Relaxed structures: Zr2TiS2Se4

Biaxial strain was applied to Zr2TiS2Se4 in the (0001) plane. Positive strain is tensile. The atoms and the rest of the lattice relaxed, so that the only stress is the imposed one.

Zr2TiS2Se4 (P3m1), relaxed in r2SCAN+D3(BJ)-ATM:
{"group": "P3m1", "cell": {"a": 3.677, "c": 18.16}, "sites": [["S", "1b", "1/3", "2/3", 0.7432], ["S", "1c", "2/3", "1/3", 0.5846], ["Se", "1b", "1/3", "2/3", 0.0883], ["Se", "1b", "1/3", "2/3", 0.4175], ["Se", "1c", "2/3", "1/3", 0.2562], ["Se", "1c", "2/3", "1/3", 0.9103], ["Ti", "1a", 0, 0, 0.3369], ["Zr", "1a", 0, 0, 0.6639], ["Zr", "1a", 0, 0, 0.9993]]}

Zr2TiS2Se4 (P3m1), -2% biaxial strain in the (0001) plane, relaxed in r2SCAN+D3(BJ):
{"group": "P3m1", "cell": {"a": 3.599, "c": 18.201}, "sites": [["S", "1b", "1/3", "2/3", 0.7451], ["S", "1c", "2/3", "1/3", 0.583], ["Se", "1b", "1/3", "2/3", 0.0898], ["Se", "1b", "1/3", "2/3", 0.419], ["Se", "1c", "2/3", "1/3", 0.2546], ["Se", "1c", "2/3", "1/3", 0.9085], ["Ti", "1a", 0, 0, 0.3369], ["Zr", "1a", 0, 0, 0.664], ["Zr", "1a", 0, 0, 0.9991]]}

Zr2TiS2Se4 (P3m1), -2% biaxial strain in the (0001) plane, relaxed in rVV10:
{"group": "P3m1", "cell": {"a": 3.63, "c": 18.302}, "sites": [["S", "1b", "1/3", "2/3", 0.7458], ["S", "1c", "2/3", "1/3", 0.5823], ["Se", "1b", "1/3", "2/3", 0.0906], ["Se", "1b", "1/3", "2/3", 0.4211], ["Se", "1c", "2/3", "1/3", 0.2537], ["Se", "1c", "2/3", "1/3", 0.9064], ["Ti", "1a", 0, 0, 0.3375], ["Zr", "1a", 0, 0, 0.6641], ["Zr", "1a", 0, 0, 0.9984]]}

Zr2TiS2Se4 (P3m1), -2% biaxial strain in the (0001) plane, relaxed in r2SCAN+D3(BJ)-ATM:
{"group": "P3m1", "cell": {"a": 3.604, "c": 18.333}, "sites": [["S", "1b", "1/3", "2/3", 0.7445], ["S", "1c", "2/3", "1/3", 0.5836], ["Se", "1b", "1/3", "2/3", 0.0891], ["Se", "1b", "1/3", "2/3", 0.4185], ["Se", "1c", "2/3", "1/3", 0.2552], ["Se", "1c", "2/3", "1/3", 0.9092], ["Ti", "1a", 0, 0, 0.3369], ["Zr", "1a", 0, 0, 0.664], ["Zr", "1a", 0, 0, 0.9991]]}

Zr2TiS2Se4 (P3m1), -1% biaxial strain in the (0001) plane, relaxed in r2SCAN+D3(BJ):
{"group": "P3m1", "cell": {"a": 3.635, "c": 18.115}, "sites": [["S", "1b", "1/3", "2/3", 0.7444], ["S", "1c", "2/3", "1/3", 0.5834], ["Se", "1b", "1/3", "2/3", 0.0894], ["Se", "1b", "1/3", "2/3", 0.4185], ["Se", "1c", "2/3", "1/3", 0.2551], ["Se", "1c", "2/3", "1/3", 0.9091], ["Ti", "1a", 0, 0, 0.3368], ["Zr", "1a", 0, 0, 0.6639], ["Zr", "1a", 0, 0, 0.9992]]}

Zr2TiS2Se4 (P3m1), -1% biaxial strain in the (0001) plane, relaxed in rVV10:
{"group": "P3m1", "cell": {"a": 3.667, "c": 18.201}, "sites": [["S", "1b", "1/3", "2/3", 0.7453], ["S", "1c", "2/3", "1/3", 0.5828], ["Se", "1b", "1/3", "2/3", 0.0903], ["Se", "1b", "1/3", "2/3", 0.4206], ["Se", "1c", "2/3", "1/3", 0.254], ["Se", "1c", "2/3", "1/3", 0.907], ["Ti", "1a", 0, 0, 0.3374], ["Zr", "1a", 0, 0, 0.664], ["Zr", "1a", 0, 0, 0.9986]]}

Zr2TiS2Se4 (P3m1), -1% biaxial strain in the (0001) plane, relaxed in r2SCAN+D3(BJ)-ATM:
{"group": "P3m1", "cell": {"a": 3.64, "c": 18.245}, "sites": [["S", "1b", "1/3", "2/3", 0.7438], ["S", "1c", "2/3", "1/3", 0.5841], ["Se", "1b", "1/3", "2/3", 0.0887], ["Se", "1b", "1/3", "2/3", 0.4179], ["Se", "1c", "2/3", "1/3", 0.2557], ["Se", "1c", "2/3", "1/3", 0.9098], ["Ti", "1a", 0, 0, 0.3368], ["Zr", "1a", 0, 0, 0.6639], ["Zr", "1a", 0, 0, 0.9992]]}

Zr2TiS2Se4 (P3m1), +1% biaxial strain in the (0001) plane, relaxed in r2SCAN+D3(BJ):
{"group": "P3m1", "cell": {"a": 3.709, "c": 17.946}, "sites": [["S", "1b", "1/3", "2/3", 0.7431], ["S", "1c", "2/3", "1/3", 0.5844], ["Se", "1b", "1/3", "2/3", 0.0886], ["Se", "1b", "1/3", "2/3", 0.4176], ["Se", "1c", "2/3", "1/3", 0.2562], ["Se", "1c", "2/3", "1/3", 0.9102], ["Ti", "1a", 0, 0, 0.3369], ["Zr", "1a", 0, 0, 0.6637], ["Zr", "1a", 0, 0, 0.9993]]}

Zr2TiS2Se4 (P3m1), +1% biaxial strain in the (0001) plane, relaxed in rVV10:
{"group": "P3m1", "cell": {"a": 3.741, "c": 17.984}, "sites": [["S", "1b", "1/3", "2/3", 0.7442], ["S", "1c", "2/3", "1/3", 0.5837], ["Se", "1b", "1/3", "2/3", 0.0898], ["Se", "1b", "1/3", "2/3", 0.4196], ["Se", "1c", "2/3", "1/3", 0.2546], ["Se", "1c", "2/3", "1/3", 0.9081], ["Ti", "1a", 0, 0, 0.3372], ["Zr", "1a", 0, 0, 0.6639], ["Zr", "1a", 0, 0, 0.9988]]}

Zr2TiS2Se4 (P3m1), +1% biaxial strain in the (0001) plane, relaxed in r2SCAN+D3(BJ)-ATM:
{"group": "P3m1", "cell": {"a": 3.714, "c": 18.071}, "sites": [["S", "1b", "1/3", "2/3", 0.7425], ["S", "1c", "2/3", "1/3", 0.585], ["Se", "1b", "1/3", "2/3", 0.0879], ["Se", "1b", "1/3", "2/3", 0.417], ["Se", "1c", "2/3", "1/3", 0.2567], ["Se", "1c", "2/3", "1/3", 0.9108], ["Ti", "1a", 0, 0, 0.3369], ["Zr", "1a", 0, 0, 0.6638], ["Zr", "1a", 0, 0, 0.9993]]}

Zr2TiS2Se4 (P3m1), +2% biaxial strain in the (0001) plane, relaxed in r2SCAN+D3(BJ):
{"group": "P3m1", "cell": {"a": 3.746, "c": 17.859}, "sites": [["S", "1b", "1/3", "2/3", 0.7424], ["S", "1c", "2/3", "1/3", 0.5849], ["Se", "1b", "1/3", "2/3", 0.0881], ["Se", "1b", "1/3", "2/3", 0.4172], ["Se", "1c", "2/3", "1/3", 0.2567], ["Se", "1c", "2/3", "1/3", 0.9107], ["Ti", "1a", 0, 0, 0.337], ["Zr", "1a", 0, 0, 0.6636], ["Zr", "1a", 0, 0, 0.9994]]}

Zr2TiS2Se4 (P3m1), +2% biaxial strain in the (0001) plane, relaxed in rVV10:
{"group": "P3m1", "cell": {"a": 3.778, "c": 17.872}, "sites": [["S", "1b", "1/3", "2/3", 0.7436], ["S", "1c", "2/3", "1/3", 0.5841], ["Se", "1b", "1/3", "2/3", 0.0895], ["Se", "1b", "1/3", "2/3", 0.4192], ["Se", "1c", "2/3", "1/3", 0.2551], ["Se", "1c", "2/3", "1/3", 0.9085], ["Ti", "1a", 0, 0, 0.3372], ["Zr", "1a", 0, 0, 0.6638], ["Zr", "1a", 0, 0, 0.9989]]}

Zr2TiS2Se4 (P3m1), +2% biaxial strain in the (0001) plane, relaxed in r2SCAN+D3(BJ)-ATM:
{"group": "P3m1", "cell": {"a": 3.751, "c": 17.979}, "sites": [["S", "1b", "1/3", "2/3", 0.7418], ["S", "1c", "2/3", "1/3", 0.5855], ["Se", "1b", "1/3", "2/3", 0.0875], ["Se", "1b", "1/3", "2/3", 0.4166], ["Se", "1c", "2/3", "1/3", 0.2572], ["Se", "1c", "2/3", "1/3", 0.9113], ["Ti", "1a", 0, 0, 0.337], ["Zr", "1a", 0, 0, 0.6636], ["Zr", "1a", 0, 0, 0.9994]]}

Zr2TiS2Se4 (P3m1), +2% biaxial strain in the (0001) plane, other dimensions held, relaxed in r2SCAN+D3(BJ):
{"group": "P3m1", "cell": {"a": 3.746, "c": 18.031}, "sites": [["S", "1b", "1/3", "2/3", 0.7418], ["S", "1c", "2/3", "1/3", 0.5856], ["Se", "1b", "1/3", "2/3", 0.0874], ["Se", "1b", "1/3", "2/3", 0.4164], ["Se", "1c", "2/3", "1/3", 0.2572], ["Se", "1c", "2/3", "1/3", 0.9115], ["Ti", "1a", 0, 0, 0.3369], ["Zr", "1a", 0, 0, 0.6637], ["Zr", "1a", 0, 0, 0.9994]]}

Zr2TiS2Se4 (P3m1), +2% biaxial strain in the (0001) plane, other dimensions held, relaxed in rVV10:
{"group": "P3m1", "cell": {"a": 3.778, "c": 18.094}, "sites": [["S", "1b", "1/3", "2/3", 0.7428], ["S", "1c", "2/3", "1/3", 0.585], ["Se", "1b", "1/3", "2/3", 0.0886], ["Se", "1b", "1/3", "2/3", 0.4183], ["Se", "1c", "2/3", "1/3", 0.2558], ["Se", "1c", "2/3", "1/3", 0.9095], ["Ti", "1a", 0, 0, 0.3371], ["Zr", "1a", 0, 0, 0.6639], ["Zr", "1a", 0, 0, 0.999]]}

Zr2TiS2Se4 (P3m1), +2% biaxial strain in the (0001) plane, other dimensions held, relaxed in r2SCAN+D3(BJ)-ATM:
{"group": "P3m1", "cell": {"a": 3.751, "c": 18.16}, "sites": [["S", "1b", "1/3", "2/3", 0.7412], ["S", "1c", "2/3", "1/3", 0.5863], ["Se", "1b", "1/3", "2/3", 0.0868], ["Se", "1b", "1/3", "2/3", 0.4158], ["Se", "1c", "2/3", "1/3", 0.2578], ["Se", "1c", "2/3", "1/3", 0.9121], ["Ti", "1a", 0, 0, 0.3368], ["Zr", "1a", 0, 0, 0.6637], ["Zr", "1a", 0, 0, 0.9994]]}
